Relaxed structures: ScInGa2O6

In ScInGa2O6, every Sc atom was replaced by Al, Y or Lu. Each began in the structure of ScInGa2O6, and the atoms and the lattice relaxed within its symmetry.

LuInGa2O6 (R3), held on the lattice of ScInGa2O6, relaxed in PBE (VASP):
{"group": "R3", "cell": {"a": 5.277, "c": 14.111}, "sites": [["Ga", "3a", 0, 0, 0.6466], ["Ga", "3a", 0, 0, 0.8558], ["In", "3a", 0, 0, 0.3574], ["Lu", "3a", 0, 0, 0.1429], ["O", "9b", 0.0009, 0.6761, 0.2498], ["O", "9b", 0.0552, 0.3871, 0.416]]}
